Y8C2BiPb3 (Amm2)

This crystal was derived from Y4CSb2 (I4/mmm) by replacing 25% of the Sb by Bi in an ordered pattern, then replacing Sb by Pb.

How was it computed?
Our DFT code relaxed the cell in r2SCAN, with our DFT code's soft PAW datasets, plane waves to 500 eV, Gaussian smearing of 0.1 eV. That geometry also served for the hybrid HSE06 (our DFT code). A copy was also relaxed with PBEsol (our DFT code).

Computing times, on virtual CPUs of a shared AMD EPYC server
Method | k-points | One run
r2SCAN (our DFT code) | 5×5×5 | 1.7 min on 1 CPU
r2SCAN (VASP) | 5×5×5 | not given
PBEsol (our DFT code) | 5×5×5 | 71 s on 1 CPU
r2SCAN+SOC (our DFT code) | 5×5×5 | 88 s on 4 CPUs
HSE06 (our DFT code) | 5×5×5 | 94 s on 8 CPUs
One run is the wall time to compute the 14-atom cell from scratch, at fixed geometry with those k-points, plus any analysis of its bands, orbitals and charges, which differs between methods.

The formation energy's elemental references include diamond-cubic C. HSE06 tends to make a metal's bands too wide and its moments too large, so a GGA is often nearer to measurement. The density of states is a broadened average over interpolated bands, and can be 20% or more from the value at the Fermi level itself.

Where are the atoms?
The crystal is orthorhombic (Amm2). Its primitive cell in extended XYZ format, in Å:
14
Lattice="4.824 4.824 0 4.8243 -4.8243 0 -2.412 -2.412 -7.9986" pbc="T T T"
C 0 0 -0.034
C 4.824 0 -0.024
Y 2.425 -4.826 -7.984
Y 2.399 0.002 -7.984
Y 4.826 -2.425 -7.984
Y -0.002 -2.399 -7.984
Y 2.412 -2.412 -5.501
Y 2.412 2.412 -5.455
Y 0 0 -2.518
Y 4.824 0 -2.523
Bi 2.412 -2.412 -2.29
Pb 2.412 2.412 -2.283
Pb 0 0 -5.704
Pb 4.824 0 -5.72

What is known of its stability?
At 0 K, PBEsol finds no imaginary vibration at the zone centre.

What does the calculation predict?
Formation energy (eV/atom): r2SCAN gives −0.826, PBEsol gives −0.677
Volume per atom (Å³): r2SCAN gives 26.59, PBEsol gives 25.77
Bulk modulus (GPa): PBEsol gives 69
Density of states within 0.4 eV of E_F (states/eV per atom): r2SCAN gives 0.44, HSE06 gives 0.39, PBEsol gives 0.46
Shear modulus (GPa): PBEsol gives 37
Debye temperature from elasticity (K): PBEsol gives 254

It has no band gap in r2SCAN, and the states at the Fermi level are mainly Y d. It has none in HSE06 either.